Relaxed structures: Sn5Ge6Si5

One point defect at a time was put into Sn5Ge6Si5: Ge vacancy (site 2 of 6); Sn-on-Ge antisite (site 5 of 6); Sn vacancy (site 1 of 5). The perfect cell has 32 atoms. Its lattice was held, and the atoms relaxed.

Sn5Ge6Si5 (P1), relaxed in r2SCAN:
32
Lattice="0 8.2968 0 1.8368 -4.1484 -6.9554 -12.2607 -2.0742 -6.9428" pbc="T T T"
Sn -8.594 -4.149 -12.199
Sn -8.594 -0.001 -12.199
Ge -10.083 0 -9.957
Ge -10.083 4.148 -9.957
Sn -2.422 -2.074 -9.352
Sn -2.422 2.075 -9.352
Sn -6.062 0 -8.997
Sn -6.062 4.148 -8.997
Si -9.592 -2.074 -8.673
Si -9.592 2.074 -8.673
Ge -3.552 0 -8.226
Ge -3.552 4.149 -8.226
Si -7.288 -2.075 -8.027
Si -7.288 2.074 -8.027
Sn 0.703 -4.148 -7.33
Sn 0.703 0 -7.33
Si -10.904 -2.075 -6.71
Si -10.904 2.074 -6.71
Si -3.435 0 -5.832
Si -3.435 4.148 -5.832
Ge -6.939 -2.074 -5.603
Ge -6.939 2.074 -5.603
Sn -0.909 0 -5.09
Sn -0.909 4.149 -5.09
Ge -4.518 -2.074 -5.049
Ge -4.518 2.074 -5.049
Si -7.892 0 -4.657
Si -7.892 4.148 -4.657
Ge -0.211 2.075 -3.689
Ge -0.211 6.223 -3.689
Ge -1.691 2.075 -1.795
Ge -1.691 6.223 -1.795

Sn5Ge6Si5 (P1), relaxed in PBEsol:
32
Lattice="0 8.284 0 1.832 -4.142 -6.9438 -12.2126 -2.071 -6.9269" pbc="T T T"
Sn -8.545 -4.143 -12.173
Sn -8.545 -0.001 -12.173
Ge -10.024 0 -9.933
Ge -10.024 4.142 -9.933
Sn -2.421 -2.07 -9.349
Sn -2.421 2.072 -9.349
Sn -6.043 0 -8.98
Sn -6.043 4.142 -8.98
Si -9.553 -2.071 -8.66
Si -9.553 2.071 -8.66
Ge -3.538 0 -8.21
Ge -3.538 4.142 -8.21
Si -7.26 -2.072 -8.012
Si -7.26 2.07 -8.012
Sn 0.705 -4.141 -7.304
Sn 0.705 0.001 -7.304
Si -10.852 -2.072 -6.692
Si -10.852 2.07 -6.692
Si -3.431 0 -5.818
Si -3.431 4.142 -5.818
Ge -6.924 -2.071 -5.595
Ge -6.924 2.071 -5.595
Ge -4.507 -2.071 -5.05
Sn -0.919 0 -5.075
Ge -4.507 2.071 -5.05
Sn -0.919 4.142 -5.075
Si -7.844 -0.001 -4.645
Si -7.844 4.141 -4.645
Ge -0.193 2.071 -3.676
Ge -0.193 6.213 -3.676
Ge -1.695 2.072 -1.793
Ge -1.695 6.214 -1.793

A neutral Sn-on-Ge antisite (site 5 of 6) in Sn5Ge6Si5 (P1), 32-atom cell, relaxed in r2SCAN:
32
Lattice="0 8.2968 0 1.8368 -4.1484 -6.9554 -12.2607 -2.0742 -6.9428" pbc="T T T"
Sn -8.528 -4.15 -12.266
Sn -8.577 0 -12.2
Ge -10.071 0 -9.957
Sn -10.103 4.148 -9.976
Sn -2.418 -2.078 -9.353
Sn -2.448 2.079 -9.339
Sn -6.044 -0.004 -9
Sn -6.083 4.152 -9
Si -9.563 -1.994 -8.629
Si -9.56 1.993 -8.63
Ge -3.551 -0.007 -8.228
Ge -3.579 4.157 -8.231
Si -7.269 -2.058 -8.007
Si -7.264 2.057 -8.009
Sn 0.713 -4.146 -7.327
Sn 0.711 -0.002 -7.328
Si -10.895 -2.071 -6.708
Si -10.894 2.07 -6.709
Si -3.451 0.011 -5.84
Si -3.449 4.137 -5.843
Ge -6.911 -2.076 -5.592
Ge -6.928 2.076 -5.592
Sn -0.937 0.028 -5.113
Sn -0.936 4.122 -5.114
Ge -4.497 -2.077 -5.038
Ge -4.523 2.077 -5.047
Si -7.86 -0.002 -4.66
Si -7.877 4.15 -4.656
Ge -0.205 2.075 -3.682
Ge -0.36 6.223 -3.729
Ge -1.691 2.073 -1.794
Ge -1.734 6.225 -1.776

A neutral Sn-on-Ge antisite (site 5 of 6) in Sn5Ge6Si5 (P1), 32-atom cell, relaxed in PBEsol:
32
Lattice="0 8.284 0 1.832 -4.142 -6.9438 -12.2126 -2.071 -6.9269" pbc="T T T"
Sn -8.481 -4.144 -12.238
Sn -8.528 0 -12.171
Sn -10.054 4.142 -9.95
Ge -10.02 0 -9.935
Sn -2.415 -2.075 -9.345
Sn -2.448 2.076 -9.329
Sn -6.022 -0.006 -8.982
Sn -6.065 4.145 -8.982
Si -9.527 -1.99 -8.609
Si -9.523 1.989 -8.61
Ge -3.535 -0.008 -8.21
Ge -3.567 4.152 -8.215
Si -7.241 -2.055 -7.991
Si -7.234 2.053 -7.995
Sn 0.714 -4.138 -7.314
Sn 0.711 0 -7.315
Si -10.85 -2.07 -6.685
Si -10.848 2.068 -6.686
Si -3.445 0.012 -5.823
Si -3.442 4.13 -5.827
Ge -6.889 -2.073 -5.581
Ge -6.91 2.073 -5.582
Sn -0.94 0.032 -5.105
Sn -0.94 4.112 -5.107
Ge -4.479 -2.075 -5.034
Ge -4.508 2.075 -5.043
Si -7.814 -0.004 -4.646
Si -7.828 4.145 -4.642
Ge -0.19 2.072 -3.679
Ge -0.349 6.213 -3.73
Ge -1.69 2.072 -1.794
Ge -1.734 6.216 -1.775

A neutral Sn vacancy (site 1 of 5) in Sn5Ge6Si5 (P1), 32-atom cell, relaxed in r2SCAN:
31
Lattice="0 8.2968 0 1.8368 -4.1484 -6.9554 -12.2607 -2.0742 -6.9428" pbc="T T T"
Sn -8.615 -4.158 -12.182
Sn -8.609 0.006 -12.183
Ge -10.127 0.013 -9.951
Ge -10.139 4.134 -9.953
Sn -6.053 -0.013 -8.988
Sn -6.075 4.162 -8.995
Si -9.677 -2.077 -8.653
Si -9.579 2.078 -8.658
Ge -3.481 -4.142 -8.344
Ge -3.539 -0.004 -8.229
Si -7.339 -2.07 -8.012
Si -7.272 2.072 -8.01
Sn 0.661 0.001 -7.337
Sn 0.44 4.147 -6.919
Si -11.022 -2.078 -6.69
Si -10.922 2.074 -6.705
Si -3.702 4.15 -6.011
Si -3.326 0 -5.842
Ge -6.932 -2.084 -5.597
Ge -6.925 2.085 -5.591
Ge -4.473 -2.053 -5.052
Sn -0.812 -0.002 -4.951
Ge -4.466 2.056 -5.048
Si -7.887 -0.001 -4.661
Si -7.894 4.149 -4.65
Ge -0.209 2.417 -3.87
Ge -0.22 5.874 -3.875
Sn -4.119 2.129 -2.397
Sn -4.136 6.171 -2.399
Ge -1.541 1.992 -1.809
Ge -1.552 6.304 -1.814

A neutral Sn vacancy (site 1 of 5) in Sn5Ge6Si5 (P1), 32-atom cell, relaxed in PBEsol:
31
Lattice="0 8.284 0 1.832 -4.142 -6.9438 -12.2126 -2.071 -6.9269" pbc="T T T"
Sn -8.583 -4.156 -12.161
Sn -8.586 0.009 -12.152
Ge -10.105 0.02 -9.923
Ge -10.11 4.122 -9.93
Sn -6.063 -4.122 -9.015
Sn -6.028 -0.028 -8.982
Si -9.705 -2.076 -8.625
Si -9.548 2.075 -8.633
Ge -3.507 4.158 -8.311
Ge -3.509 -0.01 -8.208
Si -7.35 -2.074 -8.009
Si -7.236 2.069 -8.016
Sn 0.631 0.002 -7.298
Sn 0.285 4.139 -6.782
Si -11.066 -2.077 -6.661
Si -10.892 2.072 -6.689
Si -3.315 4.149 -5.944
Si -3.309 0.003 -5.814
Ge -6.868 -2.095 -5.61
Ge -6.868 2.09 -5.606
Ge -4.396 -2.091 -5.088
Ge -4.392 2.103 -5.088
Sn -0.813 0.001 -4.886
Si -7.829 -0.007 -4.684
Si -7.85 4.143 -4.656
Ge -0.229 2.499 -3.873
Ge -0.239 5.787 -3.869
Sn -4.107 2.104 -2.437
Sn -4.14 6.185 -2.433
Ge -1.546 1.958 -1.792
Ge -1.569 6.327 -1.796
